Relaxed structures: PtNiCu6

Films of PtNiCu6 with (010) faces were cut to different thicknesses. Each has the bulk's composition, and bare surfaces. Indices refer to the conventional cell of the ordered crystal (C2/m). On the tetragonal axes of the simpler crystal in which Ni and Pt aren't told apart, (010) is of the type {100}. The in-plane lattice was held at the bulk's, and all atoms relaxed.

PtNiCu6 (C2/m), relaxed in PBEsol:
{"group": "C2/m", "cell": {"a": 7.96, "b": 3.633, "c": 7.277, "beta": 117.05}, "sites": [["Cu", "4i", 0.0007, 0, 0.7416], ["Cu", "4i", 0.2456, 0.5, 0.8647], ["Cu", "4i", 0.2473, 0, 0.6179], ["Ni", "2d", 0, 0.5, 0.5], ["Pt", "2b", 0, 0.5, 0]]}

The (010) surface of PtNiCu6 (C2/m), 3.6 Å film, relaxed in r2SCAN:
16
Lattice="7.3135 0.0021 0 -3.6336 7.1042 0 0 0 14.8183" pbc="T T F"
Cu 1.884 1.711 6.527
Cu 5.421 1.679 6.53
Cu 0.07 3.549 6.463
Cu 3.61 3.557 6.463
Cu -1.741 5.427 6.53
Cu 1.795 5.395 6.527
Pt 0 0 6.627
Ni 3.657 0.001 6.732
Ni 1.84 3.553 8.087
Pt -1.817 3.552 8.191
Cu 3.612 1.843 8.292
Cu 0.076 1.875 8.289
Cu 3.604 5.231 8.289
Cu 0.068 5.263 8.292
Cu 5.426 0.005 8.355
Cu -1.747 7.102 8.355

The (010) surface of PtNiCu6 (C2/m), 3.6 Å film, relaxed in PBEsol:
16
Lattice="7.2772 -0.0009 0 -3.6185 7.0898 0 0 0 14.8183" pbc="T T F"
Cu 1.874 1.712 6.53
Cu 5.399 1.687 6.531
Cu 0.06 3.532 6.473
Cu 3.599 3.557 6.473
Cu -1.74 5.402 6.531
Cu 1.785 5.377 6.53
Pt 0 0 6.614
Ni 3.639 0 6.724
Ni 1.829 3.544 8.094
Pt -1.809 3.545 8.204
Cu 5.408 0.012 8.345
Cu 3.594 1.832 8.289
Cu 0.069 1.857 8.287
Cu 3.59 5.232 8.287
Cu 0.065 5.257 8.289
Cu -1.749 7.077 8.345

The (010) surface of PtNiCu6 (C2/m), 5.5 Å film, relaxed in r2SCAN:
24
Lattice="7.3135 0.0021 0 -3.6336 7.1042 0 0 0 16.6365" pbc="T T F"
Pt 0 0 6.426
Cu 5.431 1.738 6.52
Cu -1.752 5.369 6.52
Cu 1.876 1.773 6.556
Cu 0.083 3.525 6.579
Cu 3.597 3.581 6.579
Cu 1.804 5.333 6.556
Ni 3.657 0.001 6.651
Cu 5.475 0.008 8.318
Cu 0.044 1.752 8.318
Cu 3.627 1.771 8.318
Pt -1.817 3.552 8.318
Ni 1.84 3.553 8.318
Cu 0.052 5.335 8.318
Cu 3.636 5.354 8.318
Cu -1.795 7.098 8.318
Ni 3.657 0.001 9.986
Cu 5.431 1.738 10.116
Cu 1.876 1.773 10.081
Cu 0.083 3.525 10.058
Cu 3.597 3.581 10.058
Cu 1.804 5.333 10.081
Cu -1.752 5.369 10.116
Pt 0 0 10.211

The (010) surface of PtNiCu6 (C2/m), 5.5 Å film, relaxed in PBEsol:
24
Lattice="7.2772 -0.0009 0 -3.6185 7.0898 0 0 0 16.6365" pbc="T T F"
Pt 0 0 6.438
Cu 5.405 1.737 6.525
Cu -1.746 5.352 6.525
Cu 1.868 1.769 6.561
Cu 0.076 3.512 6.58
Cu 3.583 3.577 6.58
Cu 1.791 5.32 6.561
Ni 3.639 0 6.652
Cu 5.449 0.008 8.318
Cu 0.041 1.749 8.318
Cu 3.61 1.768 8.318
Pt -1.809 3.545 8.318
Ni 1.829 3.544 8.318
Cu 0.048 5.321 8.318
Cu 3.618 5.34 8.318
Cu -1.791 7.081 8.318
Ni 3.639 0 9.984
Cu 5.405 1.737 10.112
Cu 1.868 1.769 10.076
Cu 0.076 3.512 10.056
Cu 3.583 3.577 10.056
Cu 1.791 5.32 10.076
Cu -1.746 5.352 10.112
Pt 0 0 10.199

The (010) surface of PtNiCu6 (C2/m), 7.3 Å film, relaxed in r2SCAN:
32
Lattice="7.3135 0.0021 0 -3.6336 7.1042 0 0 0 18.4548" pbc="T T F"
Pt 0 0 6.474
Cu 5.417 1.698 6.501
Cu -1.737 5.408 6.501
Cu 1.882 1.745 6.569
Cu 0.117 3.539 6.559
Cu 3.563 3.567 6.559
Cu 1.798 5.361 6.569
Ni 3.657 0.001 6.67
Pt -1.817 3.552 8.216
Cu 5.453 0.018 8.349
Cu 0.048 1.771 8.308
Cu 3.629 1.765 8.332
Ni 1.84 3.553 8.301
Cu 0.051 5.341 8.332
Cu 3.631 5.335 8.308
Cu -1.773 7.088 8.349
Cu 1.868 1.789 10.123
Cu 5.448 1.783 10.147
Cu 0.044 3.536 10.106
Cu 3.636 3.57 10.106
Cu -1.768 5.323 10.147
Cu 1.812 5.317 10.123
Pt 0 0 10.238
Ni 3.657 0.001 10.153
Ni 1.84 3.553 11.784
Cu 5.38 0.015 11.896
Cu 3.615 1.809 11.885
Cu 0.065 5.298 11.885
Cu -1.7 7.091 11.896
Cu 0.079 1.856 11.954
Pt -1.817 3.552 11.981
Cu 3.601 5.25 11.954

The (010) surface of PtNiCu6 (C2/m), 7.3 Å film, relaxed in PBEsol:
32
Lattice="7.2772 -0.0009 0 -3.6185 7.0898 0 0 0 18.4548" pbc="T T F"
Pt 0 0 6.487
Cu 5.394 1.702 6.513
Cu -1.736 5.387 6.513
Cu 1.872 1.745 6.577
Cu 0.105 3.525 6.566
Cu 3.554 3.564 6.566
Cu 1.786 5.344 6.577
Ni 3.639 0 6.674
Pt -1.809 3.545 8.232
Cu 5.427 0.017 8.348
Cu 0.046 1.768 8.313
Cu 3.611 1.761 8.334
Ni 1.829 3.544 8.305
Cu 0.048 5.328 8.334
Cu 3.613 5.321 8.313
Cu -1.768 7.072 8.348
Ni 3.639 0 10.15
Cu 1.857 1.783 10.12
Cu 5.422 1.776 10.142
Cu 0.042 3.527 10.106
Cu 3.617 3.562 10.106
Cu -1.763 5.313 10.142
Cu 1.801 5.306 10.12
Pt 0 0 10.223
Ni 1.829 3.544 11.781
Cu 5.363 0.019 11.889
Cu 0.074 1.842 11.942
Cu 3.596 1.799 11.878
Cu 3.585 5.247 11.942
Cu 0.063 5.29 11.878
Cu -1.704 7.07 11.889
Pt -1.809 3.545 11.967

The (010) surface of PtNiCu6 (C2/m), 9.1 Å film, relaxed in r2SCAN:
40
Lattice="7.3135 0.0021 0 -3.6336 7.1042 0 0 0 20.2731" pbc="T T F"
Pt 0 0 6.47
Cu 5.422 1.712 6.506
Cu -1.742 5.394 6.506
Ni 3.657 0.001 6.644
Cu 1.88 1.756 6.556
Cu 0.103 3.55 6.555
Cu 3.577 3.556 6.555
Cu 1.8 5.35 6.556
Cu 5.437 0.009 8.33
Cu 0.056 1.793 8.293
Cu 3.625 1.768 8.332
Pt -1.817 3.552 8.251
Ni 1.84 3.553 8.309
Cu 0.055 5.338 8.332
Cu 3.624 5.313 8.293
Cu -1.757 7.098 8.33
Pt 0 0 10.137
Ni 3.657 0.001 10.137
Cu 1.873 1.804 10.137
Cu 5.438 1.77 10.137
Cu 0.06 3.531 10.137
Cu 3.619 3.575 10.137
Cu -1.758 5.336 10.137
Cu 1.807 5.303 10.137
Cu 5.437 0.009 11.943
Cu 3.625 1.768 11.941
Cu 0.055 5.338 11.941
Cu -1.757 7.098 11.943
Cu 0.056 1.793 11.98
Pt -1.817 3.552 12.022
Ni 1.84 3.553 11.964
Cu 3.624 5.313 11.98
Ni 3.657 0.001 13.629
Cu 1.88 1.756 13.717
Cu 0.103 3.55 13.718
Cu 3.577 3.556 13.718
Cu 1.8 5.35 13.717
Pt 0 0 13.803
Cu 5.422 1.712 13.767
Cu -1.742 5.394 13.767

The (010) surface of PtNiCu6 (C2/m), 9.1 Å film, relaxed in PBEsol:
40
Lattice="7.2772 -0.0009 0 -3.6185 7.0898 0 0 0 20.2731" pbc="T T F"
Pt 0 0 6.489
Cu 5.399 1.714 6.521
Cu -1.74 5.374 6.521
Cu 1.87 1.754 6.568
Cu 0.093 3.535 6.566
Cu 3.566 3.554 6.566
Cu 1.788 5.335 6.568
Ni 3.639 0 6.652
Cu 5.412 0.008 8.335
Cu 0.052 1.787 8.303
Cu 3.607 1.764 8.338
Pt -1.809 3.545 8.268
Ni 1.829 3.544 8.316
Cu 0.052 5.325 8.338
Cu 3.606 5.301 8.303
Cu -1.754 7.081 8.335
Pt 0 0 10.137
Ni 3.639 0 10.137
Cu 1.862 1.797 10.137
Cu 5.412 1.763 10.137
Cu 0.058 3.523 10.137
Cu 3.601 3.566 10.137
Cu -1.753 5.326 10.137
Cu 1.796 5.292 10.137
Cu 5.412 0.008 11.938
Cu 3.607 1.764 11.935
Cu 0.052 5.325 11.935
Cu -1.754 7.081 11.938
Cu 0.052 1.787 11.97
Pt -1.809 3.545 12.005
Ni 1.829 3.544 11.957
Cu 3.606 5.301 11.97
Ni 3.639 0 13.621
Cu 1.87 1.754 13.705
Cu 0.093 3.535 13.707
Cu 3.566 3.554 13.707
Cu 1.788 5.335 13.705
Pt 0 0 13.784
Cu 5.399 1.714 13.752
Cu -1.74 5.374 13.752
